Computed properties of Rb2BaThS4 (P2/m)

This crystal was modelled from Rb2CaThSe4 (P2/m) by replacing Ca by Ba, then replacing Se by S.

The geometry is from r2SCAN (our DFT code, 500 eV cutoff) under symmetry constraints. Single-point runs followed with the hybrid HSE06 (VASP). Values from PBEsol (our DFT code) follow a separate relaxation.

Computing times, on virtual CPUs of a shared AMD EPYC server
Method | k-points | One run
r2SCAN (our DFT code) | 4×6×3 | 55 s on 1 CPU
PBEsol (our DFT code) | 4×6×3 | 25 s on 1 CPU
r2SCAN+D3(BJ)-ATM+SOC (our DFT code) | 4×6×3 | 1.7 min on 1 CPU
TASK (VASP) | 4×6×3 | not given
HSE06 (VASP) | 2×3×2 | not given
HISS (our DFT code) | 2×3×2 | 58 s on 1 CPU
One run is the wall time to compute the 8-atom cell from scratch, at fixed geometry with those k-points, plus any analysis of its bands, orbitals and charges, which differs between methods.

Spin-orbit coupling is left out of the properties listed below, though the crystal holds Th. The formation energy's elemental references include the S8 molecule.

data_Rb2BaThS4
_symmetry_space_group_name_H-M 'P2/m'
_symmetry_Int_Tables_number 10
_cell_length_a 7.747
_cell_length_b 4.367
_cell_length_c 8.056
_cell_angle_alpha 90
_cell_angle_beta 108.3
_cell_angle_gamma 90
loop_
_atom_site_label
_atom_site_fract_x
_atom_site_fract_y
_atom_site_fract_z
Ba1 0 0.5 0.5
S1 0.2712 0 0.7029
S2 0.2923 0.5 0.3018
Rb1 0 0 0
Rb2 0.5 0.5 0
Th1 0.5 0 0.5

Rb has 6 S at 3.31 to 3.65 Å; Ba has 6 S at 3.11 to 3.15 Å; Th has 6 S at 2.76 to 2.88 Å.

Property | r2SCAN | HSE06 | PBEsol
Band gap (eV) | 2.70 | 3.20 | 2.22
Formation energy (eV/atom) | −2.080 | n/a | −1.809
Volume per atom (Å³) | 32.35 | n/a | 31.14
Mean static permittivity | 11.8 | n/a | 12.4
Bulk modulus (GPa) | n/a | n/a | 36
Harmonic-mean electron mass (m_e) | 0.752 | n/a | 0.708

In r2SCAN the gap is nearly direct; the valence edge is mainly S p; the conduction edge is mainly Th d. TASK in the program VASP disagrees on the harmonic-mean electron mass, giving 1.188 m_e.

At 0 K, r2SCAN finds no imaginary vibration at the zone centre.